Relaxed structures: SrRu2Ge2

Films of SrRu2Ge2 with (100) faces were cut to different thicknesses. Each has the bulk's composition, and bare surfaces. The in-plane lattice was held at the bulk's, and all atoms relaxed.

SrRu2Ge2 (I4/mmm), relaxed in LDA (VASP):
{"group": "I4/mmm", "cell": {"a": 4.261, "c": 10.138}, "sites": [["Ge", "4e", 0, 0, 0.3622], ["Ru", "4d", 0, 0.5, 0.25], ["Sr", "2a", 0, 0, 0]]}

The (100) surface of SrRu2Ge2 (I4/mmm), 4.3 Å film, relaxed in r2SCAN (VASP):
10
Lattice="10.3273 0 0 0 4.3223 0 0 0 15.143" pbc="T T F"
Ge 1.331 2.161 6.248
Ge 8.996 2.161 6.248
Sr 5.164 2.161 6.493
Ru 2.463 0 6.877
Ru 7.864 0 6.877
Ru 2.7 2.161 8.266
Ru 7.627 2.161 8.266
Sr 0 0 8.65
Ge 3.833 0 8.895
Ge 6.494 0 8.895

The (100) surface of SrRu2Ge2 (I4/mmm), 4.3 Å film, relaxed in PBEsol (GPAW):
10
Lattice="10.218 0 0 0 4.2864 0 0 0 15.143" pbc="T T F"
Ge 1.322 2.143 6.232
Ge 8.896 2.143 6.232
Sr 5.109 2.143 6.489
Ru 2.443 0 6.876
Ru 7.775 0 6.876
Ru 2.666 2.143 8.268
Ru 7.552 2.143 8.268
Sr 0 0 8.654
Ge 3.787 0 8.911
Ge 6.431 0 8.911

The (100) surface of SrRu2Ge2 (I4/mmm), 6.4 Å film, relaxed in r2SCAN (VASP):
15
Lattice="10.3273 0 0 0 4.3223 0 0 0 17.2861" pbc="T T F"
Sr 5.164 2.161 6.389
Ge 1.478 2.161 6.492
Ge 8.849 2.161 6.492
Ru 2.541 0 6.609
Ru 7.786 0 6.609
Sr 0 0 8.643
Ge 3.784 0 8.643
Ge 6.544 0 8.643
Ru 2.616 2.161 8.643
Ru 7.711 2.161 8.643
Ru 2.541 0 10.677
Ru 7.786 0 10.677
Ge 1.478 2.161 10.794
Ge 8.849 2.161 10.794
Sr 5.164 2.161 10.897

The (100) surface of SrRu2Ge2 (I4/mmm), 6.4 Å film, relaxed in PBEsol (GPAW):
15
Lattice="10.218 0 0 0 4.2864 0 0 0 17.2861" pbc="T T F"
Sr 5.109 2.143 6.397
Ge 1.428 2.143 6.498
Ge 8.79 2.143 6.498
Ru 2.519 0 6.632
Ru 7.699 0 6.632
Sr 0 0 8.643
Ge 3.787 0 8.643
Ge 6.431 0 8.643
Ru 2.582 2.143 8.643
Ru 7.636 2.143 8.643
Ru 2.519 0 10.654
Ru 7.699 0 10.654
Ge 1.428 2.143 10.789
Ge 8.79 2.143 10.789
Sr 5.109 2.143 10.889

The (100) surface of SrRu2Ge2 (I4/mmm), 8.6 Å film, relaxed in r2SCAN (VASP):
20
Lattice="10.3273 0 0 0 4.3223 0 0 0 19.4291" pbc="T T F"
Sr 5.164 2.161 6.414
Ge 1.49 2.161 6.468
Ge 8.837 2.161 6.468
Ru 2.55 0 6.607
Ru 7.777 0 6.607
Sr 0 0 8.566
Ru 2.602 2.161 8.637
Ru 7.725 2.161 8.637
Ge 3.756 0 8.67
Ge 6.571 0 8.67
Ru 2.562 0 10.792
Ru 7.766 0 10.792
Ge 1.407 2.161 10.76
Ge 8.92 2.161 10.76
Sr 5.164 2.161 10.863
Ru 2.614 2.161 12.822
Ru 7.714 2.161 12.822
Sr 0 0 13.015
Ge 3.673 0 12.961
Ge 6.654 0 12.961

The (100) surface of SrRu2Ge2 (I4/mmm), 8.6 Å film, relaxed in PBEsol (GPAW):
20
Lattice="10.218 0 0 0 4.2864 0 0 0 19.4291" pbc="T T F"
Sr 5.109 2.143 6.425
Ge 1.447 2.143 6.48
Ge 8.771 2.143 6.48
Ru 2.532 0 6.632
Ru 7.686 0 6.632
Sr 0 0 8.582
Ru 2.572 2.143 8.643
Ru 7.646 2.143 8.643
Ge 3.751 0 8.684
Ge 6.467 0 8.684
Ge 1.358 2.143 10.745
Ge 8.86 2.143 10.745
Ru 2.537 0 10.786
Ru 7.681 0 10.786
Sr 5.109 2.143 10.847
Ru 2.577 2.143 12.797
Ru 7.641 2.143 12.797
Ge 3.662 0 12.949
Ge 6.556 0 12.949
Sr 0 0 13.004

The (100) surface of SrRu2Ge2 (I4/mmm), 8.6 Å film, relaxed in LDA (VASP):
20
Lattice="10.1386 0 0 0 4.2611 0 0 0 19.4291" pbc="T T F"
Ge 1.427 2.131 6.491
Sr 5.069 2.131 6.456
Ge 8.712 2.131 6.491
Ru 2.516 0 6.655
Ru 7.623 0 6.655
Sr 0 0 8.582
Ru 2.552 2.131 8.644
Ru 7.586 2.131 8.644
Ge 3.731 0 8.697
Ge 6.408 0 8.697
Ge 1.339 2.131 10.732
Ge 8.8 2.131 10.732
Ru 2.517 0 10.785
Ru 7.621 0 10.785
Sr 5.069 2.131 10.848
Ru 2.553 2.131 12.775
Ru 7.585 2.131 12.775
Ge 3.642 0 12.938
Ge 6.496 0 12.938
Sr 0 0 12.973
